Computed properties of CaPdSb2O6 (R3)

This crystal was built from SrPdBi2O6 (R3) by replacing Sr by Ca, then replacing Bi by Sb.

Method
Our DFT code relaxed the cell in PBEsol, with our DFT code's soft PAW datasets, plane waves to 420 eV, Gaussian smearing of 0.02 eV. That geometry also served for the hybrid HSE06 (VASP). A copy was also relaxed with the machine-learned potential MACE-MPA-0.

Computing times, on virtual CPUs of a shared Intel Xeon server
Method | k-points | One run
PBEsol (our DFT code) | 6×6×6 | 79 s on 1 CPU
r2SCAN (our DFT code) | 6×6×6 | 79 s on 1 CPU
MN12-L (VASP) | 6×6×6 | not given
HISS (our DFT code) | 3×3×3 | 88 s on 1 CPU
HSE06 (VASP) | 3×3×3 | not given
MACE-MPA-0 | n/a | under 1 s on 1 CPU
One run is the wall time to compute the 10-atom cell from scratch, at fixed geometry with those k-points, plus any analysis of its bands, orbitals and charges, which differs between methods.

Spin-orbit coupling is left out of the properties listed below, though the crystal holds Sb. A review of the runs doubts the band gap, volume per atom, harmonic-mean electron mass and bulk modulus from r2SCAN (our DFT code), as this method may have relaxed the cell to another structure than the given one.

Structure
{"space_group": "R3 (No. 146, hexagonal axes)", "abc_angstrom": [5.792, 5.792, 14.641], "angles": [90, 90, 120], "sites": [["O", "9b", 0.0555, 0.6062, 0.2782], ["O", "9b", 0.0883, 0.317, 0.1202], ["Ca", "3a", 0, 0, 0.0024], ["Pd", "3a", 0, 0, 0.5221], ["Sb", "3a", 0, 0, 0.21], ["Sb", "3a", 0, 0, 0.7158]]}

Ca has 6 O at 2.17 to 2.38 Å; Sb has 3 O at 2.10 to 2.12 Å; Pd has 6 O at 1.96 to 2.06 Å.

Stability
At 0 K, PBEsol finds no imaginary vibration at the zone centre.

Properties
Property | PBEsol | HSE06 | MACE-MPA-0
Band gap (eV) | 0.93 | 2.11 | n/a
Formation energy (eV/atom) | −1.340 | n/a | −1.464
Volume per atom (Å³) | 14.18 | n/a | 15.18
Bulk modulus (GPa) | 50 | n/a | 47
Harmonic-mean electron mass (m_e) | 0.991 | n/a | n/a

In PBEsol the gap is nearly direct; the conduction edge is mainly Pd d and O p. The hybrid HISS in our DFT code disagrees on the band gap, giving 2.70 eV.